Hf3NiRh2 (P4/mmm)

This crystal was derived from Hf3FeRh2 (P4/mmm) by replacing Fe by Ni.

PBEsol: plane-wave DFT (Quantum ESPRESSO), gave the structure
HSE06: hybrid DFT (VASP), at the PBEsol geometry
MACE-MPA-0: machine-learned potential, relaxed for itself
r2SCAN: meta-GGA DFT (GPAW), relaxed for itself

Computing times, on virtual CPUs of a shared Intel Xeon server
Method | k-points | One run
PBEsol (Quantum ESPRESSO) | 11×11×4 | 2.1 min on 4 CPUs
r2SCAN (GPAW) | 11×11×4 | not given
MGGAC (VASP) | 11×11×4 | not given
HSE06 (VASP) | 10×10×4 | not given
HSEsol (VASP) | 10×10×4 | not given
RPA@PBEsol (VASP) | n/a | not given
MACE-MPA-0 | n/a | under 1 s on 1 CPU
One run is the wall time to compute the 6-atom cell from scratch, at fixed geometry with those k-points, plus any analysis of its bands, orbitals and charges, which differs between methods. HSE06 (VASP) takes its exact exchange from every second k-point along each axis. HSEsol (VASP) takes its exact exchange from every second k-point along each axis. The RPA's time for a cell covers about twenty starts of its program, on the primitive cell and several k-meshes, which count as one run.

A machine-learned potential finds that this structure, once disturbed, distorts and gains at least 17 meV per atom. The properties listed below are for a state with no moment on Ni. HSE06 tends to make a metal's bands too wide and its moments too large, so a GGA is often nearer to measurement. The density of states is a broadened average over interpolated bands, and can be 20% or more from the value at the Fermi level itself.

Property | Method and value
Formation energy (eV/atom) | PBEsol gives −0.705, MACE-MPA-0 gives −0.736, r2SCAN gives −0.728
Volume per atom (Å³) | PBEsol gives 16.41, MACE-MPA-0 gives 17.05, r2SCAN gives 16.85
Bulk modulus (GPa) | MACE-MPA-0 gives 156
Density of states at E_F (states/eV per atom) | PBEsol gives 0.90, HSE06 gives 0.49, r2SCAN gives 0.87

It has no band gap in PBEsol, and the states at the Fermi level are mainly Hf d and Rh d. It has none in HSE06 or HSEsol either.

At 0 K, MACE-MPA-0 finds it unstable, with imaginary vibration in a supercell of 24 atoms (down to 58i cm⁻¹). The RPA's numerical error is about 5 meV per atom in a crystal with a clear gap and 15 in one without (40 in a magnetic metal), or at times three times that, so it doesn't resolve smaller differences. Its formation energies count from magnetic elements whose own energies can be 0.1 to 0.2 eV per atom off. In RPA@PBEsol (VASP), at the PBEsol geometry and so with some strain energy, this crystal's formation energy from the elements is −0.700 eV/atom.

The crystal is tetragonal (P4/mmm). Its primitive cell in POSCAR format:
Hf3NiRh2
1.0
-3.1973 0 0
0 -3.1973 0
0 0 9.6327
Ni Rh Hf
1 2 3
Direct
0.5 0.5 0.5
0.5 0.5 0.1671
0.5 0.5 0.8329
0 0 0
0 0 0.3394
0 0 0.6606